Relaxed structures: HfZrSi2O8

In HfZrSi2O8, every Hf atom was replaced by Ti, Ge or Nb. Each began in the structure of HfZrSi2O8, and the atoms and the lattice relaxed within its symmetry.

TiZrSi2O8 (I-4), held on the lattice of HfZrSi2O8, relaxed in PBE (VASP):
{"group": "I-4", "cell": {"a": 4.759, "c": 10.568}, "sites": [["O", "8g", 0.163, 0.2593, 0.9221], ["O", "8g", 0.173, 0.7657, 0.3225], ["Si", "2a", 0, 0, 0], ["Si", "2c", 0, 0.5, 0.25], ["Ti", "2d", 0, 0.5, 0.75], ["Zr", "2b", 0, 0, 0.5]]}
